Computed properties of Rh2Au3Zn4 (P-3m1)

The starting structure is a calculated one from the Alexandria database (agm005636235).

Structure relaxed by r2SCAN in our DFT code. Relaxed separately: PBEsol (our DFT code) and the machine-learned potential PET-OMat-S.

Computing times, on virtual CPUs of a shared AMD EPYC server
Method | k-points | One run
r2SCAN (our DFT code) | 8×8×4 | 47 s on 1 CPU
r2SCAN (GPAW) | 8×8×4 | not given
PBEsol (our DFT code) | 8×8×4 | 19 s on 1 CPU
r2SCAN+SOC (our DFT code) | 8×8×4 | 68 s on 2 CPUs
HSE06 (our DFT code) | 8×8×4 | 50 s on 6 CPUs
PET-OMat-S | n/a | under 1 s on 1 CPU
PBEsol+DMFT (w2dynamics) | 10×10×6 | not given
One run is the wall time to compute the 9-atom cell from scratch, at fixed geometry with those k-points, plus any analysis of its bands, orbitals and charges, which differs between methods. DMFT's k-points and times are for primitive cells, which can have fewer atoms, and one run covers its bands and all the iterations of its loop.

The density of states is a broadened average over interpolated bands, and can be 20% or more from the value at the Fermi level itself.

The crystal is trigonal (P-3m1). Its primitive cell in fractional coordinates:
a, b, c = 4.296, 4.296, 8.305 Å; α, β, γ = 90°, 90°, 120°
Zn 0 0 0.3226
Zn 0 0 0.6774
Zn 0.3333 0.6667 0.8912
Zn 0.6667 0.3333 0.1088
Rh 0.3333 0.6667 0.2059
Rh 0.6667 0.3333 0.7941
Au 0 0 0
Au 0.3333 0.6667 0.5791
Au 0.6667 0.3333 0.4209

Formation energy (eV/atom): r2SCAN gives −0.298, PBEsol gives −0.276, PET-OMat-S gives −0.272
Volume per atom (Å³): r2SCAN gives 14.75, PBEsol gives 14.48, PET-OMat-S gives 15.28
Bulk modulus (GPa): PBEsol gives 170, PET-OMat-S gives 137
Density of states at E_F (states/eV per atom): r2SCAN gives 0.25, PBEsol gives 0.25
Shear modulus (GPa): PBEsol gives 53, PET-OMat-S gives 41
Debye temperature from elasticity (K): PBEsol gives 272, PET-OMat-S gives 243
Highest phonon at Γ (cm⁻¹): PBEsol gives 210, PET-OMat-S gives 190

It has no band gap in r2SCAN. It has none in HSE06 either. Dynamical mean-field theory (PBEsol+DMFT in w2dynamics; U = 4.5 eV and J = 0.67 eV on Rh d) describes the paramagnet at 600 K. Such results depend on U and J. The paramagnet is a Fermi liquid. It has a mass enhancement of 1.1 and no large unscreened d moment.

At 0 K, PBEsol finds no imaginary vibration at the zone centre.